Relaxed structures: PdAu4Ag3

Biaxial strain was applied to PdAu4Ag3 in the (001) plane. Positive strain is tensile. The atoms and the rest of the lattice relaxed, so that the only stress is the imposed one.

PdAu4Ag3 (I4/mmm), relaxed in r2SCAN:
{"group": "I4/mmm", "cell": {"a": 4.089, "c": 16.304}, "sites": [["Ag", "2b", 0, 0, 0.5], ["Ag", "4e", 0, 0, 0.2497], ["Au", "8g", 0, 0.5, 0.1233], ["Pd", "2a", 0, 0, 0]]}

PdAu4Ag3 (I4/mmm), relaxed in PBEsol:
{"group": "I4/mmm", "cell": {"a": 4.038, "c": 16.163}, "sites": [["Ag", "2b", 0, 0, 0.5], ["Ag", "4e", 0, 0, 0.2498], ["Au", "8g", 0, 0.5, 0.1234], ["Pd", "2a", 0, 0, 0]]}

PdAu4Ag3 (I4/mmm), relaxed in r2SCAN+D3(BJ)+SOC:
{"group": "I4/mmm", "cell": {"a": 4.032, "c": 16.319}, "sites": [["Ag", "2b", 0, 0, 0.5], ["Ag", "4e", 0, 0, 0.2497], ["Au", "8g", 0, 0.5, 0.1234], ["Pd", "2a", 0, 0, 0]]}

PdAu4Ag3 (I4/mmm), relaxed in HSE06:
{"group": "I4/mmm", "cell": {"a": 4.086, "c": 16.476}, "sites": [["Ag", "2b", 0, 0, 0.5], ["Ag", "4e", 0, 0, 0.2496], ["Au", "8g", 0, 0.5, 0.1232], ["Pd", "2a", 0, 0, 0]]}

PdAu4Ag3 (I4/mmm), -1.2% biaxial strain in the (001) plane, relaxed in r2SCAN:
{"group": "I4/mmm", "cell": {"a": 4.04, "c": 16.627}, "sites": [["Ag", "2b", 0, 0, 0.5], ["Ag", "4e", 0, 0, 0.2495], ["Au", "8g", 0, 0.5, 0.1233], ["Pd", "2a", 0, 0, 0]]}

PdAu4Ag3 (I4/mmm), -1.2% biaxial strain in the (001) plane, relaxed in PBEsol:
{"group": "I4/mmm", "cell": {"a": 3.989, "c": 16.46}, "sites": [["Ag", "2b", 0, 0, 0.5], ["Ag", "4e", 0, 0, 0.2497], ["Au", "8g", 0, 0.5, 0.1234], ["Pd", "2a", 0, 0, 0]]}

PdAu4Ag3 (I4/mmm), -1.2% biaxial strain in the (001) plane, relaxed in r2SCAN+D3(BJ)+SOC:
{"group": "I4/mmm", "cell": {"a": 3.984, "c": 16.616}, "sites": [["Ag", "2b", 0, 0, 0.5], ["Ag", "4e", 0, 0, 0.2496], ["Au", "8g", 0, 0.5, 0.1234], ["Pd", "2a", 0, 0, 0]]}

PdAu4Ag3 (I4/mmm), -1.2% biaxial strain in the (001) plane, relaxed in HSE06:
{"group": "I4/mmm", "cell": {"a": 4.036, "c": 16.769}, "sites": [["Ag", "2b", 0, 0, 0.5], ["Ag", "4e", 0, 0, 0.2494], ["Au", "8g", 0, 0.5, 0.1231], ["Pd", "2a", 0, 0, 0]]}

PdAu4Ag3 (I4/mmm), +1.2% biaxial strain in the (001) plane, relaxed in r2SCAN:
{"group": "I4/mmm", "cell": {"a": 4.138, "c": 15.995}, "sites": [["Ag", "2b", 0, 0, 0.5], ["Ag", "4e", 0, 0, 0.2497], ["Au", "8g", 0, 0.5, 0.1233], ["Pd", "2a", 0, 0, 0]]}

PdAu4Ag3 (I4/mmm), +1.2% biaxial strain in the (001) plane, relaxed in PBEsol:
{"group": "I4/mmm", "cell": {"a": 4.086, "c": 15.863}, "sites": [["Ag", "2b", 0, 0, 0.5], ["Ag", "4e", 0, 0, 0.2499], ["Au", "8g", 0, 0.5, 0.1234], ["Pd", "2a", 0, 0, 0]]}

PdAu4Ag3 (I4/mmm), +1.2% biaxial strain in the (001) plane, relaxed in r2SCAN+D3(BJ)+SOC:
{"group": "I4/mmm", "cell": {"a": 4.08, "c": 16.017}, "sites": [["Ag", "2b", 0, 0, 0.5], ["Ag", "4e", 0, 0, 0.2497], ["Au", "8g", 0, 0.5, 0.1234], ["Pd", "2a", 0, 0, 0]]}

PdAu4Ag3 (I4/mmm), +1.2% biaxial strain in the (001) plane, relaxed in HSE06:
{"group": "I4/mmm", "cell": {"a": 4.134, "c": 16.198}, "sites": [["Ag", "2b", 0, 0, 0.5], ["Ag", "4e", 0, 0, 0.2496], ["Au", "8g", 0, 0.5, 0.1231], ["Pd", "2a", 0, 0, 0]]}

PdAu4Ag3 (I4/mmm), +2.4% biaxial strain in the (001) plane, relaxed in r2SCAN:
{"group": "I4/mmm", "cell": {"a": 4.187, "c": 15.683}, "sites": [["Ag", "2b", 0, 0, 0.5], ["Ag", "4e", 0, 0, 0.2497], ["Au", "8g", 0, 0.5, 0.1232], ["Pd", "2a", 0, 0, 0]]}

PdAu4Ag3 (I4/mmm), +2.4% biaxial strain in the (001) plane, relaxed in PBEsol:
{"group": "I4/mmm", "cell": {"a": 4.135, "c": 15.56}, "sites": [["Ag", "2b", 0, 0, 0.5], ["Ag", "4e", 0, 0, 0.2499], ["Au", "8g", 0, 0.5, 0.1234], ["Pd", "2a", 0, 0, 0]]}

PdAu4Ag3 (I4/mmm), +2.4% biaxial strain in the (001) plane, relaxed in r2SCAN+D3(BJ)+SOC:
{"group": "I4/mmm", "cell": {"a": 4.129, "c": 15.71}, "sites": [["Ag", "2b", 0, 0, 0.5], ["Ag", "4e", 0, 0, 0.2497], ["Au", "8g", 0, 0.5, 0.1234], ["Pd", "2a", 0, 0, 0]]}

PdAu4Ag3 (I4/mmm), +2.4% biaxial strain in the (001) plane, relaxed in HSE06:
{"group": "I4/mmm", "cell": {"a": 4.183, "c": 15.851}, "sites": [["Ag", "2b", 0, 0, 0.5], ["Ag", "4e", 0, 0, 0.2496], ["Au", "8g", 0, 0.5, 0.123], ["Pd", "2a", 0, 0, 0]]}

PdAu4Ag3 (I4/mmm), +2.4% biaxial strain in the (001) plane, other dimensions held, relaxed in r2SCAN:
{"group": "I4/mmm", "cell": {"a": 4.187, "c": 16.305}, "sites": [["Ag", "2b", 0, 0, 0.5], ["Ag", "4e", 0, 0, 0.2495], ["Au", "8g", 0, 0.5, 0.1229], ["Pd", "2a", 0, 0, 0]]}

PdAu4Ag3 (I4/mmm), +2.4% biaxial strain in the (001) plane, other dimensions held, relaxed in PBEsol:
{"group": "I4/mmm", "cell": {"a": 4.135, "c": 16.163}, "sites": [["Ag", "2b", 0, 0, 0.5], ["Ag", "4e", 0, 0, 0.2498], ["Au", "8g", 0, 0.5, 0.1231], ["Pd", "2a", 0, 0, 0]]}

PdAu4Ag3 (I4/mmm), +2.4% biaxial strain in the (001) plane, other dimensions held, relaxed in r2SCAN+D3(BJ)+SOC:
{"group": "I4/mmm", "cell": {"a": 4.129, "c": 16.319}, "sites": [["Ag", "2b", 0, 0, 0.5], ["Ag", "4e", 0, 0, 0.2496], ["Au", "8g", 0, 0.5, 0.1231], ["Pd", "2a", 0, 0, 0]]}

PdAu4Ag3 (I4/mmm), +2.4% biaxial strain in the (001) plane, other dimensions held, relaxed in HSE06:
{"group": "I4/mmm", "cell": {"a": 4.183, "c": 16.479}, "sites": [["Ag", "2b", 0, 0, 0.5], ["Ag", "4e", 0, 0, 0.2494], ["Au", "8g", 0, 0.5, 0.1227], ["Pd", "2a", 0, 0, 0]]}
